Relaxed structures: Pd2Ag7

One point defect at a time was put into Pd2Ag7: Pd vacancy; Ag vacancy (13-fold site); Pd-on-Ag antisite (13-fold site). The perfect cell has 27 atoms. Its lattice was held, and the atoms relaxed.

A neutral Pd vacancy in Pd2Ag7 (P-62m), 27-atom cell, relaxed in r2SCAN (doubtful: a reported test of magnetic order or of stability may not show what is said of it):
{"group": "P-6", "cell": {"a": 7.86, "c": 8.513}, "sites": [["Ag", "1b", 0, 0, 0.5], ["Ag", "2g", 0, 0, 0.1665], ["Ag", "3j", 0.3417, 0.3083, 0], ["Ag", "3k", 0.0097, 0.3623, 0.5], ["Ag", "6l", 0.03, 0.364, 0.1677], ["Ag", "6l", 0.3376, 0.3085, 0.3337], ["Pd", "1c", "1/3", "2/3", 0], ["Pd", "2h", "1/3", "2/3", 0.3368], ["Pd", "2i", "2/3", "1/3", 0.1717]]}

A neutral Pd vacancy in Pd2Ag7 (P-62m), 27-atom cell, relaxed in PBEsol (doubtful: a reported test of magnetic order or of stability may not show what is said of it):
{"group": "P-6", "cell": {"a": 7.779, "c": 8.399}, "sites": [["Ag", "1b", 0, 0, 0.5], ["Ag", "2g", 0, 0, 0.1624], ["Ag", "3j", 0.3628, 0.3084, 0], ["Ag", "3k", 0.3738, 0.0128, 0.5], ["Ag", "6l", 0.0273, 0.3644, 0.1673], ["Ag", "6l", 0.3203, 0.3076, 0.3331], ["Pd", "1c", "1/3", "2/3", 0], ["Pd", "2h", "1/3", "2/3", 0.3383], ["Pd", "2i", "2/3", "1/3", 0.2278]]}

A neutral Ag vacancy (13-fold site) in Pd2Ag7 (P-62m), 27-atom cell, relaxed in r2SCAN:
{"group": "Amm2", "cell": {"a": 8.513, "b": 13.615, "c": 7.86}, "sites": [["Ag", "2a", 0, 0, 0.0057], ["Ag", "2b", 0.5, 0, 0.6895], ["Ag", "4c", 0.1643, 0, 0.6879], ["Ag", "4c", 0.325, 0, 0.3625], ["Ag", "4c", 0.3321, 0, 0.9992], ["Ag", "4d", 0, 0.1805, 0.8198], ["Ag", "4e", 0.5, 0.1541, 0.1529], ["Ag", "8f", 0.1666, 0.154, 0.1567], ["Ag", "8f", 0.3333, 0.1815, 0.8177], ["Pd", "4e", 0.5, 0.1658, 0.4977], ["Pd", "8f", 0.1655, 0.1674, 0.5012]]}

A neutral Ag vacancy (13-fold site) in Pd2Ag7 (P-62m), 27-atom cell, relaxed in PBEsol:
{"group": "Amm2", "cell": {"a": 8.399, "b": 13.473, "c": 7.779}, "sites": [["Ag", "2a", 0, 0, 0.9938], ["Ag", "2b", 0.5, 0, 0.3101], ["Ag", "4c", 0.1646, 0, 0.311], ["Ag", "4c", 0.3254, 0, 0.638], ["Ag", "4c", 0.3323, 0, 0.0006], ["Ag", "4d", 0, 0.1803, 0.1801], ["Ag", "4e", 0.5, 0.1541, 0.8469], ["Ag", "8f", 0.1668, 0.1543, 0.844], ["Ag", "8f", 0.3332, 0.1812, 0.182], ["Pd", "4e", 0.5, 0.1659, 0.502], ["Pd", "8f", 0.1655, 0.167, 0.4993]]}

A neutral Pd-on-Ag antisite (13-fold site) in Pd2Ag7 (P-62m), 27-atom cell, relaxed in r2SCAN:
{"group": "Amm2", "cell": {"a": 8.513, "b": 13.615, "c": 7.86}, "sites": [["Ag", "2a", 0, 0, 0.0019], ["Ag", "2b", 0.5, 0, 0.6902], ["Ag", "4c", 0.165, 0, 0.6891], ["Ag", "4c", 0.3313, 0, 0.3622], ["Ag", "4c", 0.333, 0, 0.9984], ["Ag", "4d", 0, 0.1811, 0.82], ["Ag", "4e", 0.5, 0.1543, 0.1533], ["Ag", "8f", 0.1659, 0.1535, 0.1567], ["Ag", "8f", 0.3331, 0.1817, 0.8184], ["Pd", "2a", 0, 0, 0.3602], ["Pd", "4e", 0.5, 0.1664, 0.4993], ["Pd", "8f", 0.1655, 0.1669, 0.5008]]}

A neutral Pd-on-Ag antisite (13-fold site) in Pd2Ag7 (P-62m), 27-atom cell, relaxed in PBEsol:
{"group": "Amm2", "cell": {"a": 8.399, "b": 13.473, "c": 7.779}, "sites": [["Ag", "2a", 0, 0, 0.9978], ["Ag", "2b", 0.5, 0, 0.3093], ["Ag", "4c", 0.1653, 0, 0.3099], ["Ag", "4c", 0.3316, 0, 0.6383], ["Ag", "4c", 0.333, 0, 0.0011], ["Ag", "4d", 0, 0.1809, 0.18], ["Ag", "4e", 0.5, 0.1543, 0.8466], ["Ag", "8f", 0.166, 0.1538, 0.8441], ["Ag", "8f", 0.3331, 0.1814, 0.1814], ["Pd", "2a", 0, 0, 0.6389], ["Pd", "4e", 0.5, 0.1664, 0.5006], ["Pd", "8f", 0.1656, 0.1664, 0.4997]]}
